Crystal record: Ni5PbAs (P4/mmm)

This crystal was built from Ni5GeAs (P4/mmm) by replacing Ge by Pb.

Method
We optimised the atoms and lattice with plane-wave r2SCAN in our DFT code, keeping the symmetry. We then ran RPA@r2SCAN (VASP) on the result. For comparison we relaxed it with the hybrid HSE06 (our DFT code) and PBEsol (our DFT code).

Computing times, on virtual CPUs of a shared AMD EPYC server
Method | k-points | One run
r2SCAN (our DFT code) | 10×10×6 | 58 s on 1 CPU
r2SCAN (VASP) | 10×10×6 | not given
PBEsol (our DFT code) | 10×10×6 | 39 s on 1 CPU
OFR2 (VASP) | 10×10×6 | not given
r2SCAN (our DFT code, second run) | 10×10×6 | 78 s on 2 CPUs
HSE06 (our DFT code) | 8×8×5 | 63 s on 4 CPUs
HISS (our DFT code) | 8×8×5 | 67 s on 4 CPUs
RPA@r2SCAN (VASP) | n/a | not given
PBEsol+DMFT (w2dynamics) | 12×12×8 | not given
One run is the wall time to compute the 7-atom cell from scratch, at fixed geometry with those k-points, plus any analysis of its bands, orbitals and charges, which differs between methods. The RPA's time for a cell covers about twenty starts of its program, on the primitive cell and several k-meshes, which count as one run. DMFT's k-points and times are for primitive cells, which can have fewer atoms, and one run covers its bands and all the iterations of its loop.

The properties listed below are for a state with no moment on Ni. The RPA's numerical error is about 5 meV per atom in a crystal with a clear gap and 15 in one without, or at times three times that, so it doesn't resolve smaller differences. Its formation energies count from magnetic elements whose own energies can be 0.1 to 0.2 eV per atom off. HSE06 tends to make a metal's bands too wide and its moments too large, so a GGA is often nearer to measurement. The density of states is a broadened average over interpolated bands, and can be 20% or more from the value at the Fermi level itself.

Structure
The crystal is tetragonal (P4/mmm). Its primitive cell in extended XYZ format, in Å:
7
Lattice="3.7768 0 0 0 3.7768 0 0 0 6.4954" pbc="T T T"
Ni 0 0 0
Ni 0 1.888 1.894
Ni 0 1.888 4.601
Ni 1.888 0 1.894
Ni 1.888 0 4.601
Pb 1.888 1.888 0
As 0 0 3.248

Stability
At 0 K, PBEsol finds no imaginary vibration at the zone centre.

Properties
Property | Method and value
Formation energy (eV/atom) | r2SCAN gives −0.019, HSE06 gives −0.096, PBEsol gives −0.059, RPA@r2SCAN gives −0.036
Volume per atom (Å³) | r2SCAN gives 13.24, HSE06 gives 13.14, PBEsol gives 13.07
Bulk modulus (GPa) | PBEsol gives 173
Density of states at E_F (states/eV per atom) | r2SCAN gives 0.64, HSE06 gives 0.39, PBEsol gives 0.65
Shear modulus (GPa) | PBEsol gives 45
Debye temperature from elasticity (K) | PBEsol gives 296
Highest phonon at Γ (cm⁻¹) | PBEsol gives 296

It has no band gap in r2SCAN, and the states at the Fermi level are mainly Ni d. It has none in HSE06 or HISS either. Dynamical mean-field theory (PBEsol+DMFT in w2dynamics; U = 8.5 eV and J = 0.93 eV on Ni d; a static U of 2 eV on As p) describes the paramagnet at 600 K. Such results depend on U and J, and some true Mott insulators stay metals. The paramagnet is a Fermi liquid. It has a mass enhancement of 1.4 and no large unscreened d moment.